Relaxed structures: LaAlO3

In LaAlO3, every Al atom was replaced by Y or In. Each began in the structure of LaAlO3, and the atoms and the lattice relaxed within its symmetry.

LaAlO3 (Pm-3m), unstable to distortion according to a learned potential, relaxed in PBEsol+D3 (GPAW):
{"group": "Pm-3m", "cell": {"a": 3.764}, "sites": [["Al", "1b", 0.5, 0.5, 0.5], ["La", "1a", 0, 0, 0], ["O", "3c", 0, 0.5, 0.5]]}

LaYO3 (Pm-3m), unstable to distortion according to a learned potential, relaxed in HSE06 (VASP):
{"group": "Pm-3m", "cell": {"a": 4.279}, "sites": [["La", "1a", 0, 0, 0], ["O", "3c", 0, 0.5, 0.5], ["Y", "1b", 0.5, 0.5, 0.5]]}

LaYO3 (Pm-3m), unstable to distortion according to a learned potential, relaxed in PBEsol (VASP):
{"group": "Pm-3m", "cell": {"a": 4.267}, "sites": [["La", "1a", 0, 0, 0], ["O", "3c", 0, 0.5, 0.5], ["Y", "1b", 0.5, 0.5, 0.5]]}

LaYO3 (Pm-3m), unstable to distortion according to a learned potential, relaxed in r2SCAN (VASP):
{"group": "Pm-3m", "cell": {"a": 4.294}, "sites": [["La", "1a", 0, 0, 0], ["O", "3c", 0, 0.5, 0.5], ["Y", "1b", 0.5, 0.5, 0.5]]}

LaInO3 (Pm-3m), unstable to distortion according to a learned potential, relaxed in HSE06 (VASP):
{"group": "Pm-3m", "cell": {"a": 4.13}, "sites": [["In", "1b", 0.5, 0.5, 0.5], ["La", "1a", 0, 0, 0], ["O", "3c", 0, 0.5, 0.5]]}

LaInO3 (Pm-3m), unstable to distortion according to a learned potential, relaxed in r2SCAN (VASP):
{"group": "Pm-3m", "cell": {"a": 4.14}, "sites": [["In", "1b", 0.5, 0.5, 0.5], ["La", "1a", 0, 0, 0], ["O", "3c", 0, 0.5, 0.5]]}

LaInO3 (Pm-3m), unstable to distortion according to a learned potential, relaxed in PBEsol+D3 (GPAW):
{"group": "Pm-3m", "cell": {"a": 4.104}, "sites": [["In", "1b", 0.5, 0.5, 0.5], ["La", "1a", 0, 0, 0], ["O", "3c", 0, 0.5, 0.5]]}
